Relaxed structures: In4GaSb5

In In4GaSb5, one In atom in 12 (site 3 of 4) was replaced by Zn, Cd or Pb. All runs used one cell of 30 atoms, in which the atoms and the lattice relaxed.

In4GaSb5 (Cm), relaxed in PBEsol:
{"group": "Cm", "cell": {"a": 7.888, "b": 4.554, "c": 18.794, "beta": 98.05}, "sites": [["Ga", "2a", 0.1999, 0, 0.5996], ["In", "2a", 0.0982, 0.5, 0.7945], ["In", "2a", 0.3021, 0.5, 0.4061], ["In", "2a", 0.4007, 0, 0.2022], ["In", "2a", 0.4995, 0.5, 0.9983], ["Sb", "2a", 0.0499, 0, 0.1497], ["Sb", "2a", 0.1486, 0.5, 0.9459], ["Sb", "2a", 0.2474, 0, 0.7422], ["Sb", "2a", 0.3526, 0.5, 0.558], ["Sb", "2a", 0.4512, 0, 0.3535]]}

Zn substituting for In (site 3 of 4) in In4GaSb5 (Cm), 1 in 12, relaxed in PBEsol:
30
Lattice="6.7843 3.9182 0.0003 -6.7832 3.9163 -0.0005 -2.26 1.3048 18.5292" pbc="T T T"
In -2.266 3.92 0.002
Sb 0.002 2.61 0.995
Sb -2.26 6.53 1.009
Sb 2.261 6.528 1.009
In 0.002 2.61 3.812
In -2.261 6.531 3.825
In 2.26 6.528 3.825
Sb -2.259 1.311 4.819
Sb -4.52 5.221 4.819
Sb -0.003 5.218 4.819
Ga -2.26 1.338 7.481
Ga -4.495 5.207 7.481
Ga -0.027 5.206 7.481
Sb -6.783 3.915 8.232
Sb 2.263 3.918 8.232
Sb -2.261 3.917 8.356
Zn -2.26 3.917 10.987
In -6.783 3.916 11.067
In 2.263 3.918 11.067
Sb -4.391 2.686 11.898
Sb -0.129 2.686 11.898
Sb -2.26 6.377 11.898
In -4.518 2.613 14.694
In -0.001 2.612 14.694
In -2.26 6.524 14.694
Sb -4.524 5.223 15.721
Sb 0.005 5.224 15.717
Sb 4.525 5.219 15.718
In 0.007 5.225 18.526
In -2.259 9.134 18.525

Cd substituting for In (site 3 of 4) in In4GaSb5 (Cm), 1 in 12, relaxed in PBEsol:
30
Lattice="6.8111 3.9339 0.0002 -6.8098 3.9316 -0.0004 -2.2691 1.3101 18.6338" pbc="T T T"
In -6.81 3.933 0.02
In -2.268 3.932 0.013
In 2.27 3.932 0.021
Sb -4.537 2.622 1.008
Sb -0.001 2.623 1.013
Sb -2.268 6.552 1.008
In -4.535 2.624 3.826
In -0.006 2.625 3.831
In -2.27 6.548 3.826
Sb -4.545 5.246 4.812
Sb 0.007 5.248 4.813
Sb 4.541 5.237 4.813
Ga -2.27 1.327 7.475
Ga -4.525 5.235 7.475
Ga -0.014 5.236 7.475
Sb -6.81 3.932 8.261
Sb -2.269 3.932 8.263
Sb 2.271 3.933 8.261
Cd -2.27 3.932 11.036
In -6.809 3.932 11.103
In 2.271 3.932 11.103
Sb -4.506 2.639 12.035
Sb -0.032 2.641 12.035
Sb -2.268 6.516 12.035
In 0.015 2.614 14.832
In 2.257 6.545 14.832
In -2.267 6.572 14.832
Sb -2.269 1.323 15.842
Sb -4.526 5.235 15.836
Sb -0.009 5.236 15.842

Pb substituting for In (site 3 of 4) in In4GaSb5 (Cm), 1 in 12, relaxed in PBEsol:
30
Lattice="6.8532 3.9554 0.0006 -6.8542 3.9573 -0.0011 -2.2825 1.3178 18.7422" pbc="T T T"
In -2.278 3.953 0.042
In -6.854 3.964 0.052
In 2.279 3.952 0.053
Sb -4.567 2.64 1.009
Sb -0.002 2.639 1.029
Sb -2.285 6.591 1.009
In -4.566 2.64 3.832
In -0.004 2.64 3.848
In -2.285 6.591 3.832
Sb -4.572 5.277 4.804
Sb 0.003 5.281 4.806
Sb 4.565 5.268 4.807
Ga -4.579 5.281 7.459
Ga 0.01 5.282 7.461
Ga 4.568 5.262 7.462
Sb -2.285 3.957 8.178
Sb -6.854 3.958 8.255
Sb 2.283 3.955 8.256
In -6.853 3.957 11.084
Pb -2.282 3.955 11.146
In 2.285 3.955 11.086
Sb 0.098 2.581 12.182
Sb 2.188 6.538 12.178
Sb -2.285 6.705 12.178
In 0.01 2.631 15.005
In -2.281 6.603 15.002
In 2.278 6.586 15.002
Sb -2.283 1.326 15.968
Sb -4.56 5.27 15.961
Sb -0.005 5.27 15.968
